Relaxed structures: Hf2NbSb

In Hf2NbSb, one Nb atom in 8 was replaced by Ti, Zr or Ta. All runs used one cell of 32 atoms, in which the atoms and the lattice relaxed.

Hf2NbSb (P4/mmm), relaxed in OFR2 (VASP):
{"group": "P4/mmm", "cell": {"a": 3.608, "c": 6.204}, "sites": [["Hf", "2g", 0, 0, 0.2444], ["Nb", "1c", 0.5, 0.5, 0], ["Sb", "1d", 0.5, 0.5, 0.5]]}

Hf2NbSb (P4/mmm), relaxed in r2SCAN+SOC (our DFT code):
{"group": "P4/mmm", "cell": {"a": 3.633, "c": 6.242}, "sites": [["Hf", "2g", 0, 0, 0.245], ["Nb", "1c", 0.5, 0.5, 0], ["Sb", "1d", 0.5, 0.5, 0.5]]}

Hf2NbSb (P4/mmm), relaxed in HSE06 (our DFT code):
{"group": "P4/mmm", "cell": {"a": 3.63, "c": 6.252}, "sites": [["Hf", "2g", 0, 0, 0.2446], ["Nb", "1c", 0.5, 0.5, 0], ["Sb", "1d", 0.5, 0.5, 0.5]]}

Ti substituting for Nb in Hf2NbSb (P4/mmm), 1 in 8, relaxed in r2SCAN (our DFT code):
{"group": "I4/mmm", "cell": {"a": 10.283, "c": 12.479}, "sites": [["Hf", "16n", 0, 0.2498, 0.378], ["Hf", "16n", 0, 0.2516, 0.1232], ["Nb", "2b", 0, 0, 0.5], ["Nb", "4c", 0, 0.5, 0], ["Nb", "8h", 0.2481, 0.2481, 0], ["Sb", "4d", 0, 0.5, 0.25], ["Sb", "4e", 0, 0, 0.2485], ["Sb", "8f", 0.25, 0.25, 0.25], ["Ti", "2a", 0, 0, 0]]}

Ti substituting for Nb in Hf2NbSb (P4/mmm), 1 in 8, relaxed in PBEsol (our DFT code):
{"group": "I4/mmm", "cell": {"a": 10.188, "c": 12.368}, "sites": [["Hf", "16n", 0, 0.2496, 0.3781], ["Hf", "16n", 0, 0.2516, 0.123], ["Nb", "2b", 0, 0, 0.5], ["Nb", "4c", 0, 0.5, 0], ["Nb", "8h", 0.2484, 0.2484, 0], ["Sb", "4d", 0, 0.5, 0.25], ["Sb", "4e", 0, 0, 0.2485], ["Sb", "8f", 0.25, 0.25, 0.25], ["Ti", "2a", 0, 0, 0]]}

Ti substituting for Nb in Hf2NbSb (P4/mmm), 1 in 8, relaxed in OFR2 (VASP):
{"group": "I4/mmm", "cell": {"a": 10.208, "c": 12.391}, "sites": [["Hf", "16n", 0, 0.2497, 0.3781], ["Hf", "16n", 0, 0.2518, 0.1231], ["Nb", "2b", 0, 0, 0.5], ["Nb", "4c", 0, 0.5, 0], ["Nb", "8h", 0.2482, 0.2482, 0], ["Sb", "4d", 0, 0.5, 0.25], ["Sb", "4e", 0, 0, 0.2484], ["Sb", "8f", 0.25, 0.25, 0.25], ["Ti", "2a", 0, 0, 0]]}

Ti substituting for Nb in Hf2NbSb (P4/mmm), 1 in 8, relaxed in r2SCAN+SOC (our DFT code):
{"group": "I4/mmm", "cell": {"a": 10.277, "c": 12.469}, "sites": [["Hf", "16n", 0, 0.2498, 0.3779], ["Hf", "16n", 0, 0.2516, 0.1233], ["Nb", "2b", 0, 0, 0.5], ["Nb", "4c", 0, 0.5, 0], ["Nb", "8h", 0.2481, 0.2481, 0], ["Sb", "4d", 0, 0.5, 0.25], ["Sb", "4e", 0, 0, 0.2486], ["Sb", "8f", 0.25, 0.25, 0.25], ["Ti", "2a", 0, 0, 0]]}

Ti substituting for Nb in Hf2NbSb (P4/mmm), 1 in 8, relaxed in HSE06 (our DFT code):
{"group": "I4/mmm", "cell": {"a": 10.267, "c": 12.494}, "sites": [["Hf", "16n", 0, 0.25, 0.3782], ["Hf", "16n", 0, 0.2515, 0.1233], ["Nb", "2b", 0, 0, 0.5], ["Nb", "4c", 0, 0.5, 0], ["Nb", "8h", 0.2478, 0.2478, 0], ["Sb", "4d", 0, 0.5, 0.25], ["Sb", "4e", 0, 0, 0.2491], ["Sb", "8f", 0.25, 0.25, 0.25], ["Ti", "2a", 0, 0, 0]]}

Zr substituting for Nb in Hf2NbSb (P4/mmm), 1 in 8, relaxed in r2SCAN (our DFT code):
{"group": "I4/mmm", "cell": {"a": 10.312, "c": 12.516}, "sites": [["Hf", "16n", 0, 0.25, 0.3783], ["Hf", "16n", 0, 0.2541, 0.1242], ["Nb", "2b", 0, 0, 0.5], ["Nb", "4c", 0, 0.5, 0], ["Nb", "8h", 0.2483, 0.2483, 0], ["Sb", "4d", 0, 0.5, 0.25], ["Sb", "4e", 0, 0, 0.2496], ["Sb", "8f", 0.25, 0.25, 0.25], ["Zr", "2a", 0, 0, 0]]}

Zr substituting for Nb in Hf2NbSb (P4/mmm), 1 in 8, relaxed in PBEsol (our DFT code):
{"group": "I4/mmm", "cell": {"a": 10.215, "c": 12.401}, "sites": [["Hf", "16n", 0, 0.2499, 0.3784], ["Hf", "16n", 0, 0.254, 0.124], ["Nb", "2b", 0, 0, 0.5], ["Nb", "4c", 0, 0.5, 0], ["Nb", "8h", 0.2486, 0.2486, 0], ["Sb", "4d", 0, 0.5, 0.25], ["Sb", "4e", 0, 0, 0.2497], ["Sb", "8f", 0.25, 0.25, 0.25], ["Zr", "2a", 0, 0, 0]]}

Zr substituting for Nb in Hf2NbSb (P4/mmm), 1 in 8, relaxed in OFR2 (VASP):
{"group": "I4/mmm", "cell": {"a": 10.236, "c": 12.426}, "sites": [["Hf", "16n", 0, 0.2499, 0.3784], ["Hf", "16n", 0, 0.2542, 0.1241], ["Nb", "2b", 0, 0, 0.5], ["Nb", "4c", 0, 0.5, 0], ["Nb", "8h", 0.2485, 0.2485, 0], ["Sb", "4d", 0, 0.5, 0.25], ["Sb", "4e", 0, 0, 0.2496], ["Sb", "8f", 0.25, 0.25, 0.25], ["Zr", "2a", 0, 0, 0]]}

Zr substituting for Nb in Hf2NbSb (P4/mmm), 1 in 8, relaxed in r2SCAN+SOC (our DFT code):
{"group": "I4/mmm", "cell": {"a": 10.305, "c": 12.505}, "sites": [["Hf", "16n", 0, 0.25, 0.3782], ["Hf", "16n", 0, 0.2541, 0.1243], ["Nb", "2b", 0, 0, 0.5], ["Nb", "4c", 0, 0.5, 0], ["Nb", "8h", 0.2483, 0.2483, 0], ["Sb", "4d", 0, 0.5, 0.25], ["Sb", "4e", 0, 0, 0.2497], ["Sb", "8f", 0.25, 0.25, 0.25], ["Zr", "2a", 0, 0, 0]]}

Zr substituting for Nb in Hf2NbSb (P4/mmm), 1 in 8, relaxed in HSE06 (our DFT code):
{"group": "I4/mmm", "cell": {"a": 10.298, "c": 12.528}, "sites": [["Hf", "16n", 0, 0.2501, 0.3785], ["Hf", "16n", 0, 0.2542, 0.1242], ["Nb", "2b", 0, 0, 0.5], ["Nb", "4c", 0, 0.5, 0], ["Nb", "8h", 0.2479, 0.2479, 0], ["Sb", "4d", 0, 0.5, 0.25], ["Sb", "4e", 0, 0, 0.2497], ["Sb", "8f", 0.25, 0.25, 0.25], ["Zr", "2a", 0, 0, 0]]}

Ta substituting for Nb in Hf2NbSb (P4/mmm), 1 in 8, relaxed in r2SCAN (our DFT code):
{"group": "I4/mmm", "cell": {"a": 10.276, "c": 12.498}, "sites": [["Hf", "16n", 0, 0.2499, 0.3778], ["Hf", "16n", 0, 0.2502, 0.1228], ["Nb", "2b", 0, 0, 0.5], ["Nb", "4c", 0, 0.5, 0], ["Nb", "8h", 0.2493, 0.2493, 0], ["Sb", "4d", 0, 0.5, 0.25], ["Sb", "4e", 0, 0, 0.2499], ["Sb", "8f", 0.25, 0.25, 0.25], ["Ta", "2a", 0, 0, 0]]}

Ta substituting for Nb in Hf2NbSb (P4/mmm), 1 in 8, relaxed in PBEsol (our DFT code):
{"group": "I4/mmm", "cell": {"a": 10.182, "c": 12.392}, "sites": [["Hf", "16n", 0, 0.2499, 0.3781], ["Hf", "16n", 0, 0.2503, 0.1226], ["Nb", "2b", 0, 0, 0.5], ["Nb", "4c", 0, 0.5, 0], ["Nb", "8h", 0.2493, 0.2493, 0], ["Sb", "4d", 0, 0.5, 0.25], ["Sb", "4e", 0, 0, 0.2501], ["Sb", "8f", 0.25, 0.25, 0.25], ["Ta", "2a", 0, 0, 0]]}

Ta substituting for Nb in Hf2NbSb (P4/mmm), 1 in 8, relaxed in OFR2 (VASP):
{"group": "I4/mmm", "cell": {"a": 10.201, "c": 12.411}, "sites": [["Hf", "16n", 0, 0.2499, 0.378], ["Hf", "16n", 0, 0.2502, 0.1226], ["Nb", "2b", 0, 0, 0.5], ["Nb", "4c", 0, 0.5, 0], ["Nb", "8h", 0.2494, 0.2494, 0], ["Sb", "4d", 0, 0.5, 0.25], ["Sb", "4e", 0, 0, 0.2501], ["Sb", "8f", 0.25, 0.25, 0.25], ["Ta", "2a", 0, 0, 0]]}

Ta substituting for Nb in Hf2NbSb (P4/mmm), 1 in 8, relaxed in r2SCAN+SOC (our DFT code):
{"group": "I4/mmm", "cell": {"a": 10.27, "c": 12.485}, "sites": [["Hf", "16n", 0, 0.2499, 0.3777], ["Hf", "16n", 0, 0.2503, 0.1229], ["Nb", "2b", 0, 0, 0.5], ["Nb", "4c", 0, 0.5, 0], ["Nb", "8h", 0.2493, 0.2493, 0], ["Sb", "4d", 0, 0.5, 0.25], ["Sb", "4e", 0, 0, 0.2498], ["Sb", "8f", 0.25, 0.25, 0.25], ["Ta", "2a", 0, 0, 0]]}

Ta substituting for Nb in Hf2NbSb (P4/mmm), 1 in 8, relaxed in HSE06 (our DFT code):
{"group": "I4/mmm", "cell": {"a": 10.263, "c": 12.507}, "sites": [["Hf", "16n", 0, 0.2499, 0.378], ["Hf", "16n", 0, 0.2504, 0.1228], ["Nb", "2b", 0, 0, 0.5], ["Nb", "4c", 0, 0.5, 0], ["Nb", "8h", 0.2492, 0.2492, 0], ["Sb", "4d", 0, 0.5, 0.25], ["Sb", "4e", 0, 0, 0.2499], ["Sb", "8f", 0.25, 0.25, 0.25], ["Ta", "2a", 0, 0, 0]]}
